Trigonal ScTaFe4 from first principles

The starting structure is that of ZrTiFe4 (P-3m1), with Ti replaced by Sc, and Zr replaced by Ta.

Method
VASP relaxed the atoms and the lattice in PBE, with PBE PAW potentials (Sc_sv, Fe_pv, Ta_pv), a 520 eV cutoff, Gaussian smearing of 0.1 eV and 6×6×3 k-points along the computed cell's own vectors. The spins are collinear and spin–orbit coupling is left out, so no moment has an orbital part. An atom's moment is the part within a sphere round it, so the atoms' moments needn't add up to the cell's. In a test, such moments on V to Ni lay typically 0.2 to 0.4 μB from measured ordered moments. In a test, a search of spin orders like the one below ended with antiparallel spins for three in four known antiferromagnets, and with parallel ones for seven in eight ferromagnets.

Computing times, on virtual CPUs of a shared Intel Xeon server
Method | k-points | Work | Runs | Total CPU time
PBE (VASP) | 6×6×3 | 1 cell of 12 atoms, relaxed | 7 | 12 h
A total includes any relaxation, mostly from another method's geometry, and further runs for band edges, spin states, other properties or references, whose cells and meshes can differ.

The PBE formation energy is against the pure elements, each relaxed by the same method, and has no fitted corrections. In a test on known compounds, such values lay typically 0.05 eV per atom from measured enthalpies, and over 0.18 in one case of ten. It doesn't show whether the crystal is stable against other compounds.

Structure
The crystal is trigonal, P-3m1 (No. 164), with a = 4.869 Å, c = 7.952 Å. These and the sites are of the conventional cell, and the computed one has 12 atoms.

Element | Site | Position | Spin moment in PBE (μB)
Sc | 2d | 1/3, 2/3, 0.4378 | −0.33
Fe | 1b | 0, 0, 1/2 | 1.87
Fe | 1a | 0, 0, 0 | 1.57
Fe | 6i | 0.3363, 0.1682, 0.2426 | 1.74
Ta | 2d | 1/3, 2/3, 0.0612 | −0.33

Results
Property | Method and value
Net spin moment of the 12-atom cell | PBE gives 11.79 μB
Formation energy | PBE gives −0.225 eV/atom
Volume | PBE gives 13.60 Å³ per atom

In PBE the state given has parallel spins, and no gap or one of under 0.1 eV. Its spins started with sizes of 3 μB on Fe. The crystal was first relaxed from a start with parallel spins, and two other patterns of signs were then tried at that geometry. The first state is the one given. The nearest other had antiparallel spins that cancel, and lay 21 meV per atom of Fe above it. An order that wasn't tried may lie lower. The relaxation kept the symmetry of the atoms and their starting spins. Any distortions of under 0.02 Å were then averaged out.

Experiment
The measured ordered moment of Fe is 0.32 μB at 2 K (Diop et al., 2022; on samples of about this composition whose sites are disordered; it includes the orbital moment), while PBE gives 1.87 μB.